Relaxed structures: La2RuNi3As4

In La2RuNi3As4, one As atom in 12 (site 2 of 3) was replaced by P or Ga. All runs used one cell of 30 atoms, in which the atoms and the lattice relaxed.

La2RuNi3As4 (C222), relaxed in r2SCAN:
{"group": "C222", "cell": {"a": 5.985, "b": 5.987, "c": 9.677}, "sites": [["As", "2c", 0, 0.5, 0.5], ["As", "2d", 0, 0, 0.5], ["As", "4k", 0.25, 0.25, 0.1357], ["La", "4k", 0.25, 0.25, 0.7451], ["Ni", "2a", 0, 0, 0], ["Ni", "4k", 0.25, 0.25, 0.3862], ["Ru", "2b", 0, 0.5, 0]]}

La2RuNi3As4 (C222), relaxed in PBEsol:
{"group": "C222", "cell": {"a": 5.917, "b": 5.919, "c": 9.628}, "sites": [["As", "2c", 0, 0.5, 0.5], ["As", "2d", 0, 0, 0.5], ["As", "4k", 0.25, 0.25, 0.1362], ["La", "4k", 0.25, 0.25, 0.7453], ["Ni", "2a", 0, 0, 0], ["Ni", "4k", 0.25, 0.25, 0.3842], ["Ru", "2b", 0, 0.5, 0]]}

P substituting for As (site 2 of 3) in La2RuNi3As4 (C222), 1 in 12, relaxed in r2SCAN:
{"group": "C222", "cell": {"a": 5.971, "b": 17.919, "c": 9.657}, "sites": [["As", "2c", 0, 0.5, 0.5], ["As", "4h", 0, 0.1672, 0.5], ["As", "4h", 0, 0.3349, 0.5], ["As", "4k", 0.25, 0.25, 0.1355], ["As", "8l", 0.2495, 0.0832, 0.8634], ["La", "4k", 0.25, 0.25, 0.7441], ["La", "8l", 0.2486, 0.0827, 0.2568], ["Ni", "2a", 0, 0, 0], ["Ni", "4g", 0, 0.3336, 0], ["Ni", "4k", 0.25, 0.25, 0.3858], ["Ni", "8l", 0.2402, 0.0803, 0.6097], ["P", "2d", 0, 0, 0.5], ["Ru", "2b", 0, 0.5, 0], ["Ru", "4g", 0, 0.1666, 0]]}

P substituting for As (site 2 of 3) in La2RuNi3As4 (C222), 1 in 12, relaxed in PBEsol:
{"group": "C222", "cell": {"a": 5.905, "b": 17.715, "c": 9.602}, "sites": [["As", "2c", 0, 0.5, 0.5], ["As", "4h", 0, 0.1671, 0.5], ["As", "4h", 0, 0.3348, 0.5], ["As", "4k", 0.25, 0.25, 0.136], ["As", "8l", 0.2498, 0.0832, 0.8626], ["La", "4k", 0.25, 0.25, 0.7444], ["La", "8l", 0.2486, 0.0827, 0.2567], ["Ni", "2a", 0, 0, 0], ["Ni", "4g", 0, 0.3336, 0], ["Ni", "4k", 0.25, 0.25, 0.384], ["Ni", "8l", 0.2407, 0.0805, 0.6119], ["P", "2d", 0, 0, 0.5], ["Ru", "2b", 0, 0.5, 0], ["Ru", "4g", 0, 0.1665, 0]]}

Ga substituting for As (site 2 of 3) in La2RuNi3As4 (C222), 1 in 12, relaxed in r2SCAN:
{"group": "C222", "cell": {"a": 5.959, "b": 17.843, "c": 9.753}, "sites": [["As", "2c", 0, 0.5, 0.5], ["As", "4h", 0, 0.1614, 0.5], ["As", "4h", 0, 0.3332, 0.5], ["As", "4k", 0.25, 0.25, 0.1369], ["As", "8l", 0.2494, 0.0834, 0.8644], ["Ga", "2d", 0, 0, 0.5], ["La", "4k", 0.25, 0.25, 0.7419], ["La", "8l", 0.249, 0.4163, 0.2541], ["Ni", "2a", 0, 0, 0], ["Ni", "4g", 0, 0.3333, 0], ["Ni", "4k", 0.25, 0.25, 0.3864], ["Ni", "8l", 0.2433, 0.4168, 0.618], ["Ru", "2b", 0, 0.5, 0], ["Ru", "4g", 0, 0.1672, 0]]}

Ga substituting for As (site 2 of 3) in La2RuNi3As4 (C222), 1 in 12, relaxed in PBEsol:
{"group": "C222", "cell": {"a": 5.895, "b": 17.657, "c": 9.695}, "sites": [["As", "2c", 0, 0.5, 0.5], ["As", "4h", 0, 0.1622, 0.5], ["As", "4h", 0, 0.3331, 0.5], ["As", "4k", 0.25, 0.25, 0.1373], ["As", "8l", 0.2492, 0.0833, 0.8638], ["Ga", "2d", 0, 0, 0.5], ["La", "4k", 0.25, 0.25, 0.7426], ["La", "8l", 0.2488, 0.4162, 0.254], ["Ni", "2a", 0, 0, 0], ["Ni", "4g", 0, 0.3333, 0], ["Ni", "4k", 0.25, 0.25, 0.3844], ["Ni", "8l", 0.2437, 0.4166, 0.6196], ["Ru", "2b", 0, 0.5, 0], ["Ru", "4g", 0, 0.1672, 0]]}
